Computed properties of YInFe2O6 (R32)

YInFe2O6 was built from LaAlO3 (R-3c) by replacing La by Y, then replacing 50% of the Y by In in an ordered pattern, then replacing Al by Fe.

VASP relaxed the cell in PBEsol, with PBE PAW potentials (O, Fe, Y_sv, In_d), a 520 eV cutoff, Gaussian smearing of 0.1 eV. A copy was also relaxed with the machine-learned potential SevenNet-0.

Computing times, on virtual CPUs of a shared server
Method | k-points | One run
PBEsol (VASP) | 7×7×7 | 3.6 min on 2 CPUs
SevenNet-0 | n/a | under 1 s on 1 CPU
One run is the wall time to compute the 10-atom cell from scratch, at fixed geometry with those k-points, plus any analysis of its bands, orbitals and charges, which differs between methods.

A machine-learned potential finds that this structure, once disturbed, distorts and gains at least 29 meV per atom. The density of states is a broadened average over interpolated bands, and can be 20% or more from the value at the Fermi level itself. PBEsol often misses the gap of magnetic compounds like this one. Bulk YInFe2O6 was computed with parallel spins. At its relaxed geometry under PBEsol, the lower of two antiparallel starts ends about 80 meV per magnetic atom higher, and no other order was tried.

The crystal is trigonal (R32). Its primitive cell in fractional coordinates:
a, b, c = 5.202, 5.202, 5.202 Å; α, β, γ = 61.85°, 61.85°, 61.85°
O 0.8535 0.25 0.6465
O 0.25 0.6465 0.8535
O 0.6465 0.8535 0.25
O 0.161 0.75 0.339
O 0.339 0.161 0.75
O 0.75 0.339 0.161
Fe 0.0032 0.0032 0.0032
Fe 0.4968 0.4968 0.4968
In 0.25 0.25 0.25
Y 0.75 0.75 0.75

Formation energy (eV/atom): PBEsol gives −1.905
Spin moment per atom (μB): PBEsol gives 0.55
Volume per atom (Å³): PBEsol gives 10.37, SevenNet-0 gives 11.72
Density of states at E_F (states/eV per atom): PBEsol gives 0.61

It has no band gap in PBEsol, and the states at the Fermi level are mainly Fe d.

At 0 K, SevenNet-0 finds it unstable, with imaginary vibration at the zone centre (down to 147i cm⁻¹).